Relaxed structures: TiAu2

Films of TiAu2 with (100) faces were cut to different thicknesses. Each has the bulk's composition, and bare surfaces. The in-plane lattice was held at the bulk's, and all atoms relaxed.

The (100) surface of TiAu2 (I4/mmm), 3.4 Å film, spin-polarized, relaxed in PBEsol (VASP):
6
Lattice="8.4573 0 0 0 3.4133 0 0 0 14.7067" pbc="T T F"
Au 1.47 1.707 6.43
Au 6.987 1.707 6.43
Ti 4.229 1.707 7.004
Ti 0 0 7.703
Au 2.759 0 8.277
Au 5.699 0 8.277

The (100) surface of TiAu2 (I4/mmm), 5.1 Å film, spin-polarized, relaxed in PBEsol (VASP):
9
Lattice="8.4573 0 0 0 3.4133 0 0 0 16.4133" pbc="T T F"
Au 1.349 1.707 6.524
Au 7.108 1.707 6.524
Ti 4.229 1.707 6.794
Ti 0 0 8.207
Au 2.752 0 8.207
Au 5.705 0 8.207
Ti 4.229 1.707 9.62
Au 1.349 1.707 9.889
Au 7.108 1.707 9.889

The (100) surface of TiAu2 (I4/mmm), 6.8 Å film, spin-polarized, relaxed in PBEsol (VASP):
12
Lattice="8.4573 0 0 0 3.4133 0 0 0 18.12" pbc="T T F"
Au 1.374 1.707 6.558
Ti 4.229 1.707 6.633
Au 7.083 1.707 6.558
Ti 0 0 8.105
Au 2.84 0 8.198
Au 5.617 0 8.198
Au 1.388 1.707 9.922
Au 7.069 1.707 9.922
Ti 4.229 1.707 10.015
Ti 0 0 11.487
Au 2.855 0 11.562
Au 5.602 0 11.562

The (100) surface of TiAu2 (I4/mmm), 8.5 Å film, spin-polarized, relaxed in PBEsol (VASP):
15
Lattice="8.4573 0 0 0 3.4133 0 0 0 19.8267" pbc="T T F"
Au 1.374 1.707 6.549
Au 7.084 1.707 6.549
Ti 4.229 1.707 6.669
Ti 0 0 8.109
Au 2.82 0 8.202
Au 5.637 0 8.202
Au 1.366 1.707 9.913
Ti 4.229 1.707 9.913
Au 7.091 1.707 9.913
Au 2.82 0 11.625
Au 5.637 0 11.625
Ti 0 0 11.717
Ti 4.229 1.707 13.157
Au 1.374 1.707 13.278
Au 7.084 1.707 13.278
